Relaxed structures: GeSnO4

In GeSnO4, every Ge atom was replaced by C, Ti, Zr or Hf. Each began in the structure of GeSnO4, and the atoms and the lattice relaxed within its symmetry.

HfSnO4 (Cmmm), held on the lattice of GeSnO4, relaxed in PBEsol (VASP):
{"group": "Cmmm", "cell": {"a": 6.452, "b": 6.561, "c": 3.06}, "sites": [["Hf", "2c", 0, 0.5, 0.5], ["O", "4h", 0.1955, 0, 0.5], ["O", "4i", 0, 0.3022, 0], ["Sn", "2a", 0, 0, 0]]}
